Relaxed structures: V3Pt

In V3Pt, one Pt atom in 8 was replaced by Cd, Sn or Sb. All runs used one cell of 32 atoms, in which the atoms and the lattice relaxed.

V3Pt (Pm-3n), relaxed in HSE12s:
{"group": "Pm-3n", "cell": {"a": 4.756}, "sites": [["Pt", "2a", 0, 0, 0], ["V", "6c", 0, 0.5, 0.25]]}

Cd substituting for Pt in V3Pt (Pm-3n), 1 in 8, relaxed in r2SCAN:
{"group": "Im-3", "cell": {"a": 9.597}, "sites": [["Cd", "2a", 0, 0, 0], ["Pt", "6b", 0, 0, 0.5], ["Pt", "8c", 0.25, 0.25, 0.25], ["V", "24g", 0, 0.2507, 0.376], ["V", "24g", 0, 0.254, 0.1285]]}

Cd substituting for Pt in V3Pt (Pm-3n), 1 in 8, relaxed in PBEsol:
{"group": "Im-3", "cell": {"a": 9.538}, "sites": [["Cd", "2a", 0, 0, 0], ["Pt", "6b", 0, 0, 0.5], ["Pt", "8c", 0.25, 0.25, 0.25], ["V", "24g", 0, 0.2506, 0.3754], ["V", "24g", 0, 0.2544, 0.1284]]}

Cd substituting for Pt in V3Pt (Pm-3n), 1 in 8, relaxed in HSE06:
{"group": "Im-3", "cell": {"a": 9.557}, "sites": [["Cd", "2a", 0, 0, 0], ["Pt", "6b", 0, 0, 0.5], ["Pt", "8c", 0.25, 0.25, 0.25], ["V", "24g", 0, 0.2513, 0.377], ["V", "24g", 0, 0.2538, 0.1292]]}

Cd substituting for Pt in V3Pt (Pm-3n), 1 in 8, relaxed in HSE12s:
{"group": "Im-3", "cell": {"a": 9.545}, "sites": [["Cd", "2a", 0, 0, 0], ["Pt", "6b", 0, 0, 0.5], ["Pt", "8c", 0.25, 0.25, 0.25], ["V", "24g", 0, 0.251, 0.3759], ["V", "24g", 0, 0.2543, 0.1298]]}

Sn substituting for Pt in V3Pt (Pm-3n), 1 in 8, relaxed in r2SCAN:
{"group": "Im-3", "cell": {"a": 9.603}, "sites": [["Pt", "6b", 0, 0, 0.5], ["Pt", "8c", 0.25, 0.25, 0.25], ["Sn", "2a", 0, 0, 0], ["V", "24g", 0, 0.2513, 0.3774], ["V", "24g", 0, 0.2519, 0.1302]]}

Sn substituting for Pt in V3Pt (Pm-3n), 1 in 8, relaxed in PBEsol:
{"group": "Im-3", "cell": {"a": 9.544}, "sites": [["Pt", "6b", 0, 0, 0.5], ["Pt", "8c", 0.25, 0.25, 0.25], ["Sn", "2a", 0, 0, 0], ["V", "24g", 0, 0.251, 0.3767], ["V", "24g", 0, 0.2528, 0.1301]]}

Sn substituting for Pt in V3Pt (Pm-3n), 1 in 8, relaxed in HSE06:
{"group": "Im-3", "cell": {"a": 9.557}, "sites": [["Pt", "6b", 0, 0, 0.5], ["Pt", "8c", 0.25, 0.25, 0.25], ["Sn", "2a", 0, 0, 0], ["V", "24g", 0, 0.2495, 0.1311], ["V", "24g", 0, 0.252, 0.3791]]}

Sn substituting for Pt in V3Pt (Pm-3n), 1 in 8, relaxed in HSE12s:
{"group": "Im-3", "cell": {"a": 9.549}, "sites": [["Pt", "6b", 0, 0, 0.5], ["Pt", "8c", 0.25, 0.25, 0.25], ["Sn", "2a", 0, 0, 0], ["V", "24g", 0, 0.2517, 0.3772], ["V", "24g", 0, 0.2526, 0.1318]]}

Sb substituting for Pt in V3Pt (Pm-3n), 1 in 8, relaxed in r2SCAN:
{"group": "Im-3", "cell": {"a": 9.599}, "sites": [["Pt", "6b", 0, 0, 0.5], ["Pt", "8c", 0.25, 0.25, 0.25], ["Sb", "2a", 0, 0, 0], ["V", "24g", 0, 0.2507, 0.1304], ["V", "24g", 0, 0.2515, 0.3777]]}

Sb substituting for Pt in V3Pt (Pm-3n), 1 in 8, relaxed in PBEsol:
{"group": "Im-3", "cell": {"a": 9.539}, "sites": [["Pt", "6b", 0, 0, 0.5], ["Pt", "8c", 0.25, 0.25, 0.25], ["Sb", "2a", 0, 0, 0], ["V", "24g", 0, 0.2512, 0.3771], ["V", "24g", 0, 0.2514, 0.1303]]}

Sb substituting for Pt in V3Pt (Pm-3n), 1 in 8, relaxed in HSE06:
{"group": "Im-3", "cell": {"a": 9.554}, "sites": [["Pt", "6b", 0, 0, 0.5], ["Pt", "8c", 0.25, 0.25, 0.25], ["Sb", "2a", 0, 0, 0], ["V", "24g", 0, 0.2482, 0.131], ["V", "24g", 0, 0.2518, 0.3791]]}

Sb substituting for Pt in V3Pt (Pm-3n), 1 in 8, relaxed in HSE12s:
{"group": "Im-3", "cell": {"a": 9.541}, "sites": [["Pt", "6b", 0, 0, 0.5], ["Pt", "8c", 0.25, 0.25, 0.25], ["Sb", "2a", 0, 0, 0], ["V", "24g", 0, 0.2513, 0.1317], ["V", "24g", 0, 0.2517, 0.3773]]}
